Computed properties of NbMn8Ru3 (P3m1)

The starting structure is a calculated one from the Open Quantum Materials Database.

How was it computed?
PBEsol: plane-wave DFT (our DFT code), gave the structure
HSE06: hybrid DFT (our DFT code), at the PBEsol geometry
SevenNet-0: machine-learned potential, relaxed for itself
r2SCAN: meta-GGA DFT (our DFT code), relaxed for itself

Computing times, on virtual CPUs of a shared AMD EPYC server
Method | k-points | One run
PBEsol (our DFT code) | 8×8×4 | 54 s on 1 CPU
r2SCAN (our DFT code) | 8×8×4 | 59 s on 1 CPU
r2SCAN-L (VASP) | 8×8×4 | not given
HSE06 (our DFT code) | 8×8×4 | 84 s on 8 CPUs
HSEsol (our DFT code) | 8×8×4 | 87 s on 8 CPUs
SevenNet-0 | n/a | under 1 s on 1 CPU
PBEsol+DMFT (w2dynamics) | 10×10×6 | not given
One run is the wall time to compute the 12-atom cell from scratch, at fixed geometry with those k-points, plus any analysis of its bands, orbitals and charges, which differs between methods. DMFT's k-points and times are for primitive cells, which can have fewer atoms, and one run covers its bands and all the iterations of its loop.

The properties listed below are for a state with no moment on Mn. The formation energy's elemental references include antiferromagnetic fcc Mn. HSE06 tends to make a metal's bands too wide and its moments too large, so a GGA is often nearer to measurement. The density of states is a broadened average over interpolated bands, and can be 20% or more from the value at the Fermi level itself.

Where are the atoms?
The crystal is trigonal (P3m1). Its primitive cell in extended XYZ format, in Å:
12
Lattice="4.621 0 0 -2.3105 4.0019 0 0 0 7.5697" pbc="T T T"
Mn 0 2.668 0.47
Mn 0 2.668 4.263
Mn -1.206 3.364 2.386
Mn 0 1.276 2.386
Mn 1.206 3.364 2.386
Mn 1.214 1.967 6.108
Mn 2.31 0.068 6.108
Mn 3.407 1.967 6.108
Nb 0 0 0.001
Ru 0 0 4.768
Ru 2.31 1.334 1.044
Ru 2.31 1.334 3.736

What does the calculation predict?
Property | PBEsol | HSE06 | SevenNet-0 | r2SCAN
Formation energy (eV/atom) | −0.118 | n/a | −0.080 | 0.205
Volume per atom (Å³) | 11.67 | n/a | 12.20 | 11.81
Bulk modulus (GPa) | n/a | n/a | 229 | n/a
Density of states within 0.4 eV of E_F (states/eV per atom) | 1.14 | 0.73 | n/a | 1.07

It has no band gap in PBEsol, and the states at the Fermi level are mainly Mn d. It has none in HSE06 or HSEsol either. Dynamical mean-field theory (PBEsol+DMFT in w2dynamics; U = 6 eV and J = 0.76 eV on Mn d; U = 3 eV and J = 0.48 eV on Nb d; U = 4.7 eV and J = 0.62 eV on Ru d) describes the paramagnet at 600 K. Such results depend on U and J. The paramagnet is a Fermi liquid. It has a mass enhancement of 1.5 and no large unscreened d moment.

What is known of its stability?
At 0 K, SevenNet-0 finds no imaginary vibration in a supercell of 48 atoms.